Crystal record: HfZr5Al2Sb2 (P2/m)

HfZr5Al2Sb2 was modelled from Hf3AlSb (Cmmm; itself made from Hf3Si2 by substitution) by replacing 83.3% of the Hf by Zr in an ordered pattern.

How was it computed?
The geometry is from r2SCAN (our DFT code, 500 eV cutoff) under symmetry constraints. Values from PBE (our DFT code) and the machine-learned potential MACE-MPA-0 follow a separate relaxation.

Computing times, on virtual CPUs of a shared Intel Xeon (Granite Rapids) server
Method | k-points | One run
r2SCAN (our DFT code) | 4×4×9 | 1.9 min on 2 CPUs
r2SCAN (VASP) | 4×4×9 | not given
PBE (our DFT code) | 4×4×9 | 2.5 min on 1 CPU
MACE-MPA-0 | n/a | under 1 s on 1 CPU
One run is the wall time to compute the 10-atom cell from scratch, at fixed geometry with those k-points, plus any analysis of its bands, orbitals and charges, which differs between methods.

The density of states is a broadened average over interpolated bands, and can be 20% or more from the value at the Fermi level itself.

Where are the atoms?
data_HfZr5Al2Sb2
_symmetry_space_group_name_H-M 'P2/m'
_symmetry_Int_Tables_number 10
_cell_length_a 7.576
_cell_length_b 3.745
_cell_length_c 7.577
_cell_angle_alpha 90
_cell_angle_beta 92.36
_cell_angle_gamma 90
loop_
_atom_site_label
_atom_site_fract_x
_atom_site_fract_y
_atom_site_fract_z
Al1 0.3732 0 0.3734
Sb1 0.1382 0 0.8612
Zr1 0.1702 0.5 0.1723
Zr2 0.3362 0.5 0.6617
Zr3 0.5 0 0
Hf1 0 0 0.5

What does the calculation predict?
Method | Formation energy (eV/atom) | Volume per atom (Å³) | Bulk modulus (GPa) | Density of states within 0.4 eV of E_F (states/eV per atom)
r2SCAN | −0.614 | 21.48 | n/a | 0.69
PBE | −0.539 | 21.57 | n/a | 0.75
MACE-MPA-0 | −0.516 | 21.52 | 105 | n/a

It has no band gap in r2SCAN, and the states at the Fermi level are mainly Zr d.

What is known of its stability?
At 0 K, MACE-MPA-0 finds no imaginary vibration in a supercell of 20 atoms. Its r2SCAN energy of mixing from Hf3AlSb and Zr3AlSb in the Cmmm structure is −6 meV/atom.